Relaxed structures: SnPb3O4

Biaxial strain was applied to SnPb3O4 in the (001) plane. Positive strain is tensile. The atoms and the rest of the lattice relaxed, so that the only stress is the imposed one.

SnPb3O4 (I4mm), -2.4% biaxial strain in the (001) plane, relaxed in rev-vdW-DF2 (VASP):
{"group": "I4mm", "cell": {"a": 5.493, "c": 10.356}, "sites": [["O", "8c", 0.2453, 0.2453, 0.747], ["Pb", "2a", 0, 0, 0.1285], ["Pb", "4b", 0, 0.5, 0.3708], ["Sn", "2a", 0, 0, 0.6419]]}

SnPb3O4 (I4mm), -1.2% biaxial strain in the (001) plane, relaxed in rev-vdW-DF2 (VASP):
{"group": "I4mm", "cell": {"a": 5.56, "c": 10.179}, "sites": [["O", "8c", 0.2449, 0.2449, 0.2469], ["Pb", "2a", 0, 0, 0.6285], ["Pb", "4b", 0, 0.5, 0.3712], ["Sn", "2a", 0, 0, 0.1414]]}

SnPb3O4 (I4mm), +1.2% biaxial strain in the (001) plane, relaxed in rev-vdW-DF2 (VASP):
{"group": "I4mm", "cell": {"a": 5.695, "c": 9.834}, "sites": [["O", "8c", 0.2438, 0.2438, 0.7468], ["Pb", "2a", 0, 0, 0.1289], ["Pb", "4b", 0, 0.5, 0.3717], ["Sn", "2a", 0, 0, 0.6404]]}

SnPb3O4 (I4mm), +2.4% biaxial strain in the (001) plane, relaxed in rev-vdW-DF2 (VASP):
{"group": "I4mm", "cell": {"a": 5.763, "c": 9.653}, "sites": [["O", "8c", 0.2433, 0.2433, 0.7467], ["Pb", "2a", 0, 0, 0.1292], ["Pb", "4b", 0, 0.5, 0.372], ["Sn", "2a", 0, 0, 0.6399]]}

SnPb3O4 (I4mm), +2.4% biaxial strain in the (001) plane, other dimensions held, relaxed in rev-vdW-DF2 (VASP):
{"group": "I4mm", "cell": {"a": 5.763, "c": 10.005}, "sites": [["O", "8c", 0.2436, 0.2436, 0.747], ["Pb", "2a", 0, 0, 0.1325], ["Pb", "4b", 0, 0.5, 0.3681], ["Sn", "2a", 0, 0, 0.6433]]}
